Relaxed structures: K4SeTe

Films of K4SeTe with (11-20) faces were cut to different thicknesses. Each has the bulk's composition, and bare surfaces. Indices refer to the conventional cell of the ordered crystal (R-3m). On the cubic axes of the simpler crystal in which Se and Te aren't told apart, (11-20) is of the type {110}. The in-plane lattice was held at the bulk's, and all atoms relaxed.

The (11-20) surface of K4SeTe (R-3m), 5.6 Å film, relaxed in PBEsol (GPAW):
12
Lattice="9.5885 -0.0001 0 -3.1994 9.0443 0 0 0 15.7801" pbc="T T F"
K 4.805 3.158 6.394
K 1.584 5.886 6.394
Te -1.6 4.522 6.52
K 7.759 1.098 6.633
K -1.37 7.946 6.633
Se 4.794 0 7.012
Se 3.195 4.522 8.768
K 0.23 3.424 9.147
K 6.159 5.62 9.147
Te 0 0 9.26
K 3.184 1.364 9.386
K 3.205 7.68 9.386

The (11-20) surface of K4SeTe (R-3m), 8.3 Å film, relaxed in PBEsol (GPAW):
18
Lattice="9.5885 -0.0001 0 -3.1994 9.0443 0 0 0 18.5603" pbc="T T F"
K 7.775 1.116 6.485
Te -1.6 4.522 6.461
K -1.386 7.928 6.485
K 4.811 3.22 6.625
K 1.578 5.824 6.625
Se 4.794 0 6.708
Te 0 0 9.28
K 3.255 1.159 9.28
K 0.061 3.436 9.28
Se 3.195 4.522 9.28
K 6.328 5.608 9.28
K 3.135 7.885 9.28
Se 4.794 0 11.852
K 4.811 3.22 11.935
K 1.578 5.824 11.935
K 7.775 1.116 12.075
Te -1.6 4.522 12.099
K -1.386 7.928 12.075

The (11-20) surface of K4SeTe (R-3m), 11.1 Å film, relaxed in PBEsol (GPAW):
24
Lattice="9.5885 -0.0001 0 -3.1994 9.0443 0 0 0 21.3404" pbc="T T F"
K 7.758 1.105 6.473
Te -1.6 4.522 6.465
K -1.369 7.939 6.473
K 4.796 3.204 6.613
K 1.594 5.84 6.613
Se 4.794 0 6.847
Te 0 0 9.178
Se 3.195 4.522 9.163
K 0.074 3.429 9.252
K 6.315 5.615 9.252
K 3.261 1.157 9.409
K 3.128 7.887 9.409
K 4.728 3.365 11.931
K 1.661 5.679 11.931
K 7.915 1.093 12.088
K -1.526 7.951 12.088
Se 4.794 0 12.178
Te -1.6 4.522 12.163
Se 3.195 4.522 14.494
K 3.193 1.318 14.728
K 3.196 7.726 14.728
Te 0 0 14.876
K 0.231 3.417 14.867
K 6.159 5.627 14.867
